Relaxed structures: WTiCAl

In WTiCAl, every Ti atom was replaced by Hf or Ta. Each began in the structure of WTiCAl, and the atoms and the lattice relaxed within its symmetry.

WHfCAl (R3m), held on the lattice of WTiCAl, relaxed in PBE:
{"group": "R3m", "cell": {"a": 3.028, "c": 20.754}, "sites": [["Al", "3a", 0, 0, 0.255], ["C", "3a", 0, 0, 0.7458], ["Hf", "3a", 0, 0, 0.4757], ["W", "3a", 0, 0, 0.0235]]}
